Relaxed structures: ZnTiO3

The amount of Cd in ZnTiO3 was varied, by putting it in place of one Zn atom in cells of 40 and 20 atoms. In each cell the atoms and the lattice relaxed.

Cd substituting for Zn in ZnTiO3 (R-3), 12.5% Cd, relaxed in HSE06:
{"group": "R3", "cell": {"a": 10.184, "c": 14.03}, "sites": [["Cd", "3a", 0, 0, 0.8631], ["O", "9b", 0.0069, 0.8229, 0.0765], ["O", "9b", 0.0072, 0.3219, 0.0807], ["O", "9b", 0.0076, 0.847, 0.7403], ["O", "9b", 0.0185, 0.1729, 0.5873], ["O", "9b", 0.0199, 0.6723, 0.5872], ["O", "9b", 0.1419, 0.4669, 0.5903], ["O", "9b", 0.1567, 0.0101, 0.2563], ["O", "9b", 0.1745, 0.1537, 0.4117], ["Ti", "3a", 0, 0, 0.3527], ["Ti", "3a", 0, 0, 0.6442], ["Ti", "9b", 0.1647, 0.3334, 0.6869], ["Ti", "9b", 0.1671, 0.8308, 0.9818], ["Zn", "3a", 0, 0, 0.139], ["Zn", "9b", 0.0009, 0.4999, 0.863], ["Zn", "9b", 0.0041, 0.5026, 0.1383]]}

Cd substituting for Zn in ZnTiO3 (R-3), 12.5% Cd, relaxed in PBEsol:
{"group": "R3", "cell": {"a": 10.172, "c": 13.934}, "sites": [["Cd", "3a", 0, 0, 0.8631], ["O", "9b", 0.0059, 0.8458, 0.7409], ["O", "9b", 0.0074, 0.8241, 0.0774], ["O", "9b", 0.0079, 0.323, 0.0815], ["O", "9b", 0.0176, 0.1734, 0.5865], ["O", "9b", 0.0193, 0.673, 0.5863], ["O", "9b", 0.1423, 0.4667, 0.5893], ["O", "9b", 0.1561, 0.0089, 0.2554], ["O", "9b", 0.175, 0.1549, 0.4126], ["Ti", "3a", 0, 0, 0.3535], ["Ti", "3a", 0, 0, 0.6436], ["Ti", "9b", 0, 0.4979, 0.3543], ["Ti", "9b", 0.1671, 0.8305, 0.9811], ["Zn", "3a", 0, 0, 0.1397], ["Zn", "9b", 0.001, 0.5002, 0.8621], ["Zn", "9b", 0.004, 0.5024, 0.1392]]}

Cd substituting for Zn in ZnTiO3 (R-3), 12.5% Cd, relaxed in r2SCAN:
{"group": "R3", "cell": {"a": 10.195, "c": 13.987}, "sites": [["Cd", "3a", 0, 0, 0.8629], ["O", "9b", 0.0063, 0.8459, 0.741], ["O", "9b", 0.0073, 0.8241, 0.0772], ["O", "9b", 0.0077, 0.3231, 0.0816], ["O", "9b", 0.0176, 0.1732, 0.5865], ["O", "9b", 0.0192, 0.6727, 0.5862], ["O", "9b", 0.142, 0.4666, 0.5895], ["O", "9b", 0.1562, 0.0089, 0.2555], ["O", "9b", 0.1749, 0.1548, 0.4125], ["Ti", "3a", 0, 0, 0.3536], ["Ti", "3a", 0, 0, 0.6434], ["Ti", "9b", 0.1645, 0.3334, 0.6878], ["Ti", "9b", 0.1672, 0.8304, 0.9809], ["Zn", "3a", 0, 0, 0.1398], ["Zn", "9b", 0.0009, 0.5, 0.862], ["Zn", "9b", 0.0041, 0.5026, 0.1393]]}

Cd substituting for Zn in ZnTiO3 (R-3), 12.5% Cd, relaxed in HISS:
{"group": "R3", "cell": {"a": 10.142, "c": 13.956}, "sites": [["Cd", "3a", 0, 0, 0.8633], ["O", "9b", 0.007, 0.8232, 0.0764], ["O", "9b", 0.0072, 0.322, 0.0803], ["O", "9b", 0.0074, 0.847, 0.7403], ["O", "9b", 0.0183, 0.173, 0.5874], ["O", "9b", 0.0199, 0.6724, 0.5875], ["O", "9b", 0.1421, 0.4671, 0.5902], ["O", "9b", 0.1566, 0.0097, 0.2566], ["O", "9b", 0.1746, 0.1539, 0.4117], ["Ti", "3a", 0, 0, 0.3522], ["Ti", "3a", 0, 0, 0.6446], ["Ti", "9b", 0, 0.4985, 0.3528], ["Ti", "9b", 0.1675, 0.8314, 0.9825], ["Zn", "3a", 0, 0, 0.1384], ["Zn", "9b", 0.0009, 0.5001, 0.8638], ["Zn", "9b", 0.0041, 0.5023, 0.1375]]}

Cd substituting for Zn in ZnTiO3 (R-3), 25% Cd, relaxed in HSE06:
20
Lattice="-5.1132 0 0 -2.5566 -4.4282 0 0 2.9521 9.4273" pbc="T T T"
Ti -2.557 -1.476 0.239
O -3.516 -2.865 1.032
O -5.987 -1.612 1.032
O -3.28 0.049 1.032
Zn -5.113 0 1.923
Cd -5.113 -2.952 2.8
O -7.127 -3.024 3.647
O -4.168 -1.172 3.647
O -1.488 -0.232 3.647
Ti -2.557 -1.476 4.517
Ti -5.113 0 5.025
O -6.092 -1.384 5.851
O -3.425 -0.155 5.851
O -0.71 1.54 5.851
Zn -2.557 1.476 6.689
Zn -2.557 -1.476 7.487
O -4.423 -1.537 8.301
O -1.677 0.171 8.301
O -4.127 1.366 8.301
Ti -5.113 0 9.103

Cd substituting for Zn in ZnTiO3 (R-3), 25% Cd, relaxed in PBEsol:
20
Lattice="-5.108 0 0 -2.554 -4.4237 0 0 2.9491 9.3598" pbc="T T T"
Ti -2.554 -1.475 0.246
O -3.51 -2.875 1.032
O -5.971 -1.602 1.032
O -3.289 0.054 1.032
Zn -5.108 0 1.925
Cd -5.108 -2.949 2.777
O -7.119 -3.027 3.605
O -4.17 -1.169 3.605
O -1.481 -0.228 3.605
Ti -2.554 -1.475 4.476
Ti -5.108 0 5.005
O -6.085 -1.394 5.82
O -3.412 -0.149 5.82
O -0.719 1.543 5.82
Zn -2.554 1.475 6.654
Zn -2.554 -1.475 7.427
O -4.409 -1.541 8.228
O -1.684 0.165 8.228
O -4.123 1.376 8.228
Ti -5.108 0 9.031

Cd substituting for Zn in ZnTiO3 (R-3), 25% Cd, relaxed in r2SCAN:
20
Lattice="-5.1201 0 0 -2.5601 -4.4342 0 0 2.9561 9.3961" pbc="T T T"
Ti -2.56 -1.478 0.25
O -3.517 -2.88 1.036
O -5.988 -1.606 1.036
O -3.296 0.052 1.036
Zn -5.12 0 1.934
Cd -5.12 -2.956 2.786
O -7.139 -3.032 3.621
O -4.176 -1.17 3.621
O -1.485 -0.233 3.621
Ti -2.56 -1.478 4.492
Ti -5.12 0 5.024
O -6.098 -1.397 5.842
O -3.422 -0.148 5.842
O -0.721 1.545 5.842
Zn -2.56 1.478 6.682
Zn -2.56 -1.478 7.454
O -4.42 -1.543 8.261
O -1.686 0.165 8.261
O -4.134 1.378 8.261
Ti -5.12 0 9.061

Cd substituting for Zn in ZnTiO3 (R-3), 25% Cd, relaxed in HISS:
20
Lattice="-5.0917 0 0 -2.5459 -4.4096 0 0 2.9397 9.3778" pbc="T T T"
Ti -2.546 -1.47 0.229
O -3.502 -2.855 1.026
O -5.96 -1.605 1.026
O -3.267 0.05 1.026
Zn -5.092 0 1.903
Cd -5.092 -2.94 2.789
O -7.095 -3.01 3.63
O -4.152 -1.17 3.63
O -1.483 -0.229 3.63
Ti -2.546 -1.47 4.502
Ti -5.092 0 4.989
O -6.066 -1.381 5.819
O -3.409 -0.153 5.819
O -0.709 1.534 5.819
Zn -2.546 1.47 6.642
Zn -2.546 -1.47 7.458
O -4.403 -1.532 8.261
O -1.672 0.169 8.261
O -4.109 1.363 8.261
Ti -5.092 0 9.063
